TiMoCo3Al3 (P-4m2)

The starting structure is that of TiMoAl6 (P4/mmm), with 1/2 of the Al replaced by Co in one ordered arrangement.

Structure relaxed by PBEsol in the program VASP. Also run on that structure: the hybrid HSE06 (VASP). Relaxed separately: the machine-learned potential PET-OMat-S and r2SCAN (VASP).

Computing times, on virtual CPUs of a shared Intel Xeon server
Method | k-points | One run
PBEsol (VASP) | 10×10×5 | not given
TM (VASP) | 10×10×5 | not given
r2SCAN (VASP) | 10×10×5 | not given
HSE06 (VASP) | 8×8×4 | not given
PET-OMat-S | n/a | under 1 s on 1 CPU
PBEsol+DMFT (w2dynamics) | 12×12×6 | 12 min on 16 CPUs
One run is the wall time to compute the 8-atom cell from scratch, at fixed geometry with those k-points, plus any analysis of its bands, orbitals and charges, which differs between methods. HSE06 (VASP) takes its exact exchange from every second k-point along each axis. DMFT's k-points and times are for primitive cells, which can have fewer atoms, and one run covers its bands and all the iterations of its loop.

A machine-learned potential finds that this structure, once disturbed, distorts and gains at least 32 meV per atom. The properties listed below are for a state with no moment on Co. HSE06 tends to make a metal's bands too wide and its moments too large, so a GGA is often nearer to measurement. The density of states is a broadened average over interpolated bands, and can be 20% or more from the value at the Fermi level itself.

The crystal is tetragonal (P-4m2). Its primitive cell in JSON:
{"lattice_angstrom": [[3.5493, 0.0, 0.0], [0.0, 3.5493, 0.0], [0.0, 0.0, 8.0838]], "species": ["Al", "Al", "Al", "Ti", "Co", "Co", "Co", "Mo"], "fractional": [[0.5, 0.5, 0.0], [0.0, 0.5, 0.2543], [0.5, 0.0, 0.7457], [0.5, 0.5, 0.5], [0.0, 0.0, 0.5], [0.5, 0.0, 0.2628], [0.0, 0.5, 0.7372], [0.0, 0.0, 0.0]]}

Property | Method and value
Formation energy (eV/atom) | PBEsol gives −0.292, PET-OMat-S gives −0.294, r2SCAN gives −0.214
Volume per atom (Å³) | PBEsol gives 12.73, PET-OMat-S gives 13.13, r2SCAN gives 12.86
Density of states at E_F (states/eV per atom) | PBEsol gives 0.70, HSE06 gives 0.33, r2SCAN gives 0.62

It has no band gap in PBEsol, and the states at the Fermi level are mainly Co d and Mo d. It has none in HSE06 either. The force field EAM has no result, as it relaxes the crystal to another structure. Dynamical mean-field theory (PBEsol+DMFT in w2dynamics; U = 7.3 eV and J = 0.88 eV on Co d; U = 3.2 eV and J = 0.53 eV on Mo d; U = 3.7 eV and J = 0.57 eV on Ti d) describes the paramagnet at 600 K. Such results depend on U and J. The paramagnet is a Fermi liquid. It has a mass enhancement of 1.3 and no large unscreened d moment.

At 0 K, PET-OMat-S finds it unstable against strain.